Relaxed structures: ZnS

Biaxial strain was applied to ZnS in the (0001) plane. Positive strain is tensile. The atoms and the rest of the lattice relaxed, so that the only stress is the imposed one.

ZnS (P63mc), -1.6% biaxial strain in the (0001) plane, relaxed in r2SCAN (VASP):
{"group": "P6_3mc", "cell": {"a": 3.748, "c": 31.431}, "sites": [["S", "2a", 0, 0, 0.0746], ["S", "2a", 0, 0, 0.3744], ["S", "2b", "1/3", "2/3", 0.1745], ["S", "2b", "1/3", "2/3", 0.4746], ["S", "2b", "1/3", "2/3", 0.7745], ["Zn", "2a", 0, 0, 0.0007], ["Zn", "2a", 0, 0, 0.3004], ["Zn", "2b", "1/3", "2/3", 0.1005], ["Zn", "2b", "1/3", "2/3", 0.4005], ["Zn", "2b", "1/3", "2/3", 0.7005]]}

ZnS (P63mc), -1.6% biaxial strain in the (0001) plane, relaxed in PBE (VASP):
{"group": "P6_3mc", "cell": {"a": 3.788, "c": 31.761}, "sites": [["S", "2a", 0, 0, 0.0746], ["S", "2a", 0, 0, 0.3745], ["S", "2b", "1/3", "2/3", 0.1745], ["S", "2b", "1/3", "2/3", 0.4746], ["S", "2b", "1/3", "2/3", 0.7745], ["Zn", "2a", 0, 0, 0.0005], ["Zn", "2a", 0, 0, 0.3004], ["Zn", "2b", "1/3", "2/3", 0.1005], ["Zn", "2b", "1/3", "2/3", 0.4005], ["Zn", "2b", "1/3", "2/3", 0.7005]]}

ZnS (P63mc), -0.8% biaxial strain in the (0001) plane, relaxed in r2SCAN (VASP):
{"group": "P6_3mc", "cell": {"a": 3.778, "c": 31.274}, "sites": [["S", "2a", 0, 0, 0.0748], ["S", "2a", 0, 0, 0.3746], ["S", "2b", "1/3", "2/3", 0.1748], ["S", "2b", "1/3", "2/3", 0.4748], ["S", "2b", "1/3", "2/3", 0.7747], ["Zn", "2a", 0, 0, 0.0004], ["Zn", "2a", 0, 0, 0.3001], ["Zn", "2b", "1/3", "2/3", 0.1003], ["Zn", "2b", "1/3", "2/3", 0.4002], ["Zn", "2b", "1/3", "2/3", 0.7002]]}

ZnS (P63mc), -0.8% biaxial strain in the (0001) plane, relaxed in PBE (VASP):
{"group": "P6_3mc", "cell": {"a": 3.819, "c": 31.607}, "sites": [["S", "2a", 0, 0, 0.0748], ["S", "2a", 0, 0, 0.3747], ["S", "2b", "1/3", "2/3", 0.1748], ["S", "2b", "1/3", "2/3", 0.4748], ["S", "2b", "1/3", "2/3", 0.7747], ["Zn", "2a", 0, 0, 0.0003], ["Zn", "2a", 0, 0, 0.3002], ["Zn", "2b", "1/3", "2/3", 0.1002], ["Zn", "2b", "1/3", "2/3", 0.4002], ["Zn", "2b", "1/3", "2/3", 0.7002]]}

ZnS (P63mc), +0.8% biaxial strain in the (0001) plane, relaxed in r2SCAN (VASP):
{"group": "P6_3mc", "cell": {"a": 3.839, "c": 30.981}, "sites": [["S", "2a", 0, 0, 0.0753], ["S", "2a", 0, 0, 0.3751], ["S", "2b", "1/3", "2/3", 0.1752], ["S", "2b", "1/3", "2/3", 0.4753], ["S", "2b", "1/3", "2/3", 0.7752], ["Zn", "2a", 0, 0, 0.2997], ["Zn", "2a", 0, 0, 0.4999], ["Zn", "2b", "1/3", "2/3", 0.0998], ["Zn", "2b", "1/3", "2/3", 0.3998], ["Zn", "2b", "1/3", "2/3", 0.6998]]}

ZnS (P63mc), +0.8% biaxial strain in the (0001) plane, relaxed in PBE (VASP):
{"group": "P6_3mc", "cell": {"a": 3.88, "c": 31.309}, "sites": [["S", "2a", 0, 0, 0.0753], ["S", "2a", 0, 0, 0.3751], ["S", "2b", "1/3", "2/3", 0.1752], ["S", "2b", "1/3", "2/3", 0.4753], ["S", "2b", "1/3", "2/3", 0.7751], ["Zn", "2a", 0, 0, 0.2997], ["Zn", "2a", 0, 0, 0.4999], ["Zn", "2b", "1/3", "2/3", 0.0998], ["Zn", "2b", "1/3", "2/3", 0.3998], ["Zn", "2b", "1/3", "2/3", 0.6997]]}

ZnS (P63mc), +1.6% biaxial strain in the (0001) plane, relaxed in r2SCAN (VASP):
{"group": "P6_3mc", "cell": {"a": 3.87, "c": 30.84}, "sites": [["S", "2a", 0, 0, 0.0755], ["S", "2a", 0, 0, 0.3753], ["S", "2b", "1/3", "2/3", 0.1754], ["S", "2b", "1/3", "2/3", 0.4755], ["S", "2b", "1/3", "2/3", 0.7753], ["Zn", "2a", 0, 0, 0.2995], ["Zn", "2a", 0, 0, 0.4997], ["Zn", "2b", "1/3", "2/3", 0.0996], ["Zn", "2b", "1/3", "2/3", 0.3996], ["Zn", "2b", "1/3", "2/3", 0.6996]]}

ZnS (P63mc), +1.6% biaxial strain in the (0001) plane, relaxed in PBE (VASP):
{"group": "P6_3mc", "cell": {"a": 3.911, "c": 31.153}, "sites": [["S", "2a", 0, 0, 0.0755], ["S", "2a", 0, 0, 0.3753], ["S", "2b", "1/3", "2/3", 0.1754], ["S", "2b", "1/3", "2/3", 0.4755], ["S", "2b", "1/3", "2/3", 0.7753], ["Zn", "2a", 0, 0, 0.2995], ["Zn", "2a", 0, 0, 0.4996], ["Zn", "2b", "1/3", "2/3", 0.0996], ["Zn", "2b", "1/3", "2/3", 0.3996], ["Zn", "2b", "1/3", "2/3", 0.6995]]}

ZnS (P63mc), +1.6% biaxial strain in the (0001) plane, other dimensions held, relaxed in r2SCAN (VASP):
{"group": "P6_3mc", "cell": {"a": 3.87, "c": 31.115}, "sites": [["S", "2a", 0, 0, 0.0753], ["S", "2a", 0, 0, 0.3751], ["S", "2b", "1/3", "2/3", 0.1753], ["S", "2b", "1/3", "2/3", 0.4754], ["S", "2b", "1/3", "2/3", 0.7752], ["Zn", "2a", 0, 0, 0.2996], ["Zn", "2a", 0, 0, 0.4998], ["Zn", "2b", "1/3", "2/3", 0.0998], ["Zn", "2b", "1/3", "2/3", 0.3998], ["Zn", "2b", "1/3", "2/3", 0.6997]]}

ZnS (P63mc), +1.6% biaxial strain in the (0001) plane, other dimensions held, relaxed in PBE (VASP):
{"group": "P6_3mc", "cell": {"a": 3.911, "c": 31.457}, "sites": [["S", "2a", 0, 0, 0.0753], ["S", "2a", 0, 0, 0.3751], ["S", "2b", "1/3", "2/3", 0.1752], ["S", "2b", "1/3", "2/3", 0.4753], ["S", "2b", "1/3", "2/3", 0.7752], ["Zn", "2a", 0, 0, 0.2997], ["Zn", "2a", 0, 0, 0.4999], ["Zn", "2b", "1/3", "2/3", 0.0998], ["Zn", "2b", "1/3", "2/3", 0.3998], ["Zn", "2b", "1/3", "2/3", 0.6997]]}
